Relaxed structures: Ba2YZrO6

In Ba2YZrO6, every Y atom was replaced by Sc, Sm or Lu. Each began in the structure of Ba2YZrO6, and the atoms and the lattice relaxed within its symmetry.

Ba2YZrO6 (C2/m), relaxed in PBEsol:
{"group": "C2/m", "cell": {"a": 10.424, "b": 6.012, "c": 6.069, "beta": 125.35}, "sites": [["Ba", "4i", 0.2493, 0, 0.7438], ["O", "4i", 0.2413, 0.5, 0.8082], ["O", "8j", 0.0365, 0.2571, 0.2956], ["Y", "2a", 0, 0, 0], ["Zr", "2d", 0, 0.5, 0.5]]}

Ba2ScZrO6 (Fm-3m), relaxed in PBEsol:
{"group": "Fm-3m", "cell": {"a": 8.334}, "sites": [["Ba", "8c", 0.25, 0.25, 0.25], ["O", "24e", 0, 0, 0.2503], ["Sc", "4a", 0, 0, 0], ["Zr", "4b", 0, 0, 0.5]]}

Ba2SmZrO6 (C2/m), spin-polarized, relaxed in HSE06:
{"group": "C2/m", "cell": {"a": 10.393, "b": 6.012, "c": 6.069, "beta": 125.24}, "sites": [["Ba", "4i", 0.2484, 0, 0.744], ["O", "4i", 0.2448, 0.5, 0.7974], ["O", "8j", 0.0293, 0.2547, 0.2871], ["Sm", "2a", 0, 0, 0], ["Zr", "2d", 0, 0.5, 0.5]]}

Ba2LuZrO6 (C2/m), relaxed in r2SCAN:
{"group": "C2/m", "cell": {"a": 10.408, "b": 6.005, "c": 6.031, "beta": 125.39}, "sites": [["Ba", "4i", 0.25, 0, 0.7487], ["Lu", "2a", 0, 0, 0], ["O", "4i", 0.2451, 0.5, 0.7855], ["O", "8j", 0.0209, 0.2547, 0.2759], ["Zr", "2d", 0, 0.5, 0.5]]}

Ba2LuZrO6 (C2/m), relaxed in HSE06:
{"group": "C2/m", "cell": {"a": 10.439, "b": 6.027, "c": 6.045, "beta": 125.37}, "sites": [["Ba", "4i", 0.2499, 0, 0.7482], ["Lu", "2a", 0, 0, 0], ["O", "4i", 0.2433, 0.5, 0.788], ["O", "8j", 0.0231, 0.2563, 0.2799], ["Zr", "2d", 0, 0.5, 0.5]]}

Ba2ScZrO6 (C2/m), held on the lattice of Ba2YZrO6, relaxed in PBEsol:
{"group": "C2/m", "cell": {"a": 10.424, "b": 6.012, "c": 6.069, "beta": 125.35}, "sites": [["Ba", "4i", 0.2498, 0.5, 0.2496], ["O", "4i", 0.2489, 0.5, 0.7488], ["O", "8j", 0, 0.2514, 0.2515], ["Sc", "2a", 0, 0, 0], ["Zr", "2d", 0, 0.5, 0.5]]}

Ba2ScZrO6 (C2/m), held on the lattice of Ba2YZrO6, relaxed in r2SCAN:
{"group": "C2/m", "cell": {"a": 10.517, "b": 6.069, "c": 6.109, "beta": 125.37}, "sites": [["Ba", "4i", 0.2499, 0.5, 0.2498], ["O", "4i", 0.2485, 0.5, 0.7483], ["O", "8j", 0, 0.2517, 0.7482], ["Sc", "2a", 0, 0, 0], ["Zr", "2d", 0, 0.5, 0.5]]}

Ba2ScZrO6 (C2/m), held on the lattice of Ba2YZrO6, relaxed in HSE06:
{"group": "C2/m", "cell": {"a": 10.498, "b": 6.064, "c": 6.09, "beta": 125.33}, "sites": [["Ba", "4i", 0.2499, 0.5, 0.2499], ["O", "4i", 0.2481, 0.5, 0.7478], ["O", "8j", 0.0001, 0.2521, 0.7479], ["Sc", "2a", 0, 0, 0], ["Zr", "2d", 0, 0.5, 0.5]]}
